Relaxed structures: Au2BrI

A uniaxial stress strained Au2BrI along [110]. Positive strain is tensile. Indices refer to the conventional cell of the ordered crystal (P-421m). The atoms and the rest of the lattice relaxed, so that the only stress is the imposed one.

Au2BrI (P-421m), relaxed in rVV10:
{"group": "P-42_1m", "cell": {"a": 4.314, "c": 13.093}, "sites": [["Au", "4e", 0.2497, 0.2503, 0.7659], ["Br", "2c", 0, 0.5, 0.079], ["I", "2c", 0, 0.5, 0.5988]]}

Au2BrI (P-421m), -1% uniaxial strain along [110], relaxed in r2SCAN+D3(BJ):
{"group": "Cmm2", "cell": {"a": 5.942, "b": 6.02, "c": 13.309}, "sites": [["Au", "4d", 0.2498, 0, 0.7654], ["Au", "4e", 0, 0.2501, 0.2346], ["Br", "2a", 0, 0, 0.0855], ["Br", "2b", 0, 0.5, 0.9155], ["I", "2a", 0, 0, 0.6037], ["I", "2b", 0, 0.5, 0.3952]]}

Au2BrI (P-421m), -1% uniaxial strain along [110], relaxed in rVV10:
{"group": "Cmm2", "cell": {"a": 6.039, "b": 6.113, "c": 13.158}, "sites": [["Au", "4d", 0.2496, 0, 0.7658], ["Au", "4e", 0, 0.2504, 0.2342], ["Br", "2a", 0, 0, 0.0798], ["Br", "2b", 0, 0.5, 0.9211], ["I", "2a", 0, 0, 0.5985], ["I", "2b", 0, 0.5, 0.4006]]}

Au2BrI (P-421m), -0.5% uniaxial strain along [110], relaxed in r2SCAN+D3(BJ):
{"group": "Cmm2", "cell": {"a": 5.972, "b": 6.011, "c": 13.282}, "sites": [["Au", "4d", 0.2499, 0, 0.7655], ["Au", "4e", 0, 0.2501, 0.2345], ["Br", "2a", 0, 0, 0.0851], ["Br", "2b", 0, 0.5, 0.9154], ["I", "2a", 0, 0, 0.604], ["I", "2b", 0, 0.5, 0.3955]]}

Au2BrI (P-421m), -0.5% uniaxial strain along [110], relaxed in rVV10:
{"group": "Cmm2", "cell": {"a": 6.07, "b": 6.106, "c": 13.125}, "sites": [["Au", "4d", 0.2497, 0, 0.7659], ["Au", "4e", 0, 0.2503, 0.2341], ["Br", "2a", 0, 0, 0.0794], ["Br", "2b", 0, 0.5, 0.9211], ["I", "2a", 0, 0, 0.5986], ["I", "2b", 0, 0.5, 0.4009]]}

Au2BrI (P-421m), -0.5% uniaxial strain along [110], relaxed in HSE06+D3(BJ):
{"group": "Cmm2", "cell": {"a": 6.061, "b": 6.094, "c": 12.5}, "sites": [["Au", "4d", 0.2486, 0.5, 0.7647], ["Au", "4e", 0, 0.2483, 0.2353], ["Br", "2a", 0, 0, 0.08], ["Br", "2b", 0, 0.5, 0.9204], ["I", "2a", 0, 0, 0.5978], ["I", "2b", 0, 0.5, 0.4017]]}

Au2BrI (P-421m), +0.5% uniaxial strain along [110], relaxed in r2SCAN+D3(BJ):
{"group": "Cmm2", "cell": {"a": 5.994, "b": 6.032, "c": 13.228}, "sites": [["Au", "4d", 0.2499, 0.5, 0.7656], ["Au", "4e", 0, 0.2501, 0.2344], ["Br", "2a", 0, 0, 0.9157], ["Br", "2b", 0, 0.5, 0.0848], ["I", "2a", 0, 0, 0.3955], ["I", "2b", 0, 0.5, 0.604]]}

Au2BrI (P-421m), +0.5% uniaxial strain along [110], relaxed in rVV10:
{"group": "Cmm2", "cell": {"a": 6.095, "b": 6.131, "c": 13.059}, "sites": [["Au", "4d", 0.2498, 0.5, 0.766], ["Au", "4e", 0, 0.2498, 0.2341], ["Br", "2a", 0, 0, 0.9214], ["Br", "2b", 0, 0.5, 0.0791], ["I", "2a", 0, 0, 0.401], ["I", "2b", 0, 0.5, 0.5985]]}

Au2BrI (P-421m), +0.5% uniaxial strain along [110], relaxed in HSE06+D3(BJ) (doubtful: it relaxed to a cell whose proportions differ from the given one's by over 8%):
{"group": "Cmm2", "cell": {"a": 6.091, "b": 6.122, "c": 12.428}, "sites": [["Au", "4d", 0.2482, 0, 0.7647], ["Au", "4e", 0, 0.252, 0.2353], ["Br", "2a", 0, 0, 0.9208], ["Br", "2b", 0, 0.5, 0.0796], ["I", "2a", 0, 0, 0.4019], ["I", "2b", 0, 0.5, 0.5976]]}

Au2BrI (P-421m), +1% uniaxial strain along [110], relaxed in r2SCAN+D3(BJ):
{"group": "Cmm2", "cell": {"a": 5.986, "b": 6.062, "c": 13.201}, "sites": [["Au", "4d", 0.25, 0.5, 0.7657], ["Au", "4e", 0, 0.2502, 0.2343], ["Br", "2a", 0, 0, 0.9161], ["Br", "2b", 0, 0.5, 0.0849], ["I", "2a", 0, 0, 0.3952], ["I", "2b", 0, 0.5, 0.6037]]}

Au2BrI (P-421m), +1% uniaxial strain along [110], relaxed in rVV10:
{"group": "Cmm2", "cell": {"a": 6.089, "b": 6.161, "c": 13.027}, "sites": [["Au", "4d", 0.2498, 0.5, 0.766], ["Au", "4e", 0, 0.25, 0.234], ["Br", "2a", 0, 0, 0.9218], ["Br", "2b", 0, 0.5, 0.0791], ["I", "2a", 0, 0, 0.4008], ["I", "2b", 0, 0.5, 0.5982]]}

Au2BrI (P-421m), +1% uniaxial strain along [110], other dimensions held, relaxed in r2SCAN+D3(BJ):
{"group": "Cmm2", "cell": {"a": 6.002, "b": 6.062, "c": 13.255}, "sites": [["Au", "4d", 0.2499, 0, 0.7655], ["Au", "4e", 0, 0.2504, 0.2345], ["Br", "2a", 0, 0, 0.9152], ["Br", "2b", 0, 0.5, 0.0856], ["I", "2a", 0, 0, 0.3947], ["I", "2b", 0, 0.5, 0.6045]]}

Au2BrI (P-421m), +1% uniaxial strain along [110], other dimensions held, relaxed in rVV10:
{"group": "Cmm2", "cell": {"a": 6.1, "b": 6.161, "c": 13.092}, "sites": [["Au", "4d", 0.2498, 0.5, 0.7659], ["Au", "4e", 0, 0.25, 0.2341], ["Br", "2a", 0, 0, 0.9209], ["Br", "2b", 0, 0.5, 0.0799], ["I", "2a", 0, 0, 0.4002], ["I", "2b", 0, 0.5, 0.599]]}

Au2BrI (P-421m), +1% uniaxial strain along [110], other dimensions held, relaxed in HSE06+D3(BJ):
{"group": "Cmm2", "cell": {"a": 6.092, "b": 6.153, "c": 12.465}, "sites": [["Au", "4d", 0.2481, 0, 0.7645], ["Au", "4e", 0, 0.2524, 0.2356], ["Br", "2a", 0, 0, 0.9202], ["Br", "2b", 0, 0.5, 0.0806], ["I", "2a", 0, 0, 0.4011], ["I", "2b", 0, 0.5, 0.5979]]}
